Relaxed structures: Hf3Zr2C5

The amount of P in Hf3Zr2C5 was varied, by putting it in place of one C atom (next to 6 Zr) in cells of 30 and 10 atoms. In each cell the atoms and the lattice relaxed.

P substituting for C (next to 6 Zr) in Hf3Zr2C5 (R-3m), 6.67% P, relaxed in PBE (VASP):
{"group": "C2/m", "cell": {"a": 5.769, "b": 9.996, "c": 13.755, "beta": 98.04}, "sites": [["C", "4g", 0, 0.3333, 0], ["C", "4i", 0.1, 0.5, 0.7937], ["C", "4i", 0.1992, 0, 0.598], ["C", "8j", 0.0969, 0.1656, 0.7938], ["C", "8j", 0.1994, 0.3334, 0.5981], ["Hf", "2d", 0, 0.5, 0.5], ["Hf", "4h", 0, 0.1665, 0.5], ["Hf", "4i", 0.1014, 0, 0.3046], ["Hf", "8j", 0.1017, 0.3333, 0.3056], ["P", "2a", 0, 0, 0], ["Zr", "4i", 0.1856, 0.5, 0.108], ["Zr", "8j", 0.2107, 0.1751, 0.108]]}

P substituting for C (next to 6 Zr) in Hf3Zr2C5 (R-3m), 20% P, relaxed in PBE (VASP):
10
Lattice="1.6806 2.9108 0 3.3611 0 0 -1.6806 -0.9703 -14.0567" pbc="T T T"
Zr 0 0 -12.26
C 1.68 0.97 -11.033
Hf 3.361 1.941 -9.63
C 0 0 -8.362
Hf 1.681 0.97 -7.028
C 3.361 1.941 -5.695
Hf 0 0 -4.426
C 1.681 0.97 -3.023
Zr 3.361 1.941 -1.797
P 0 0 0
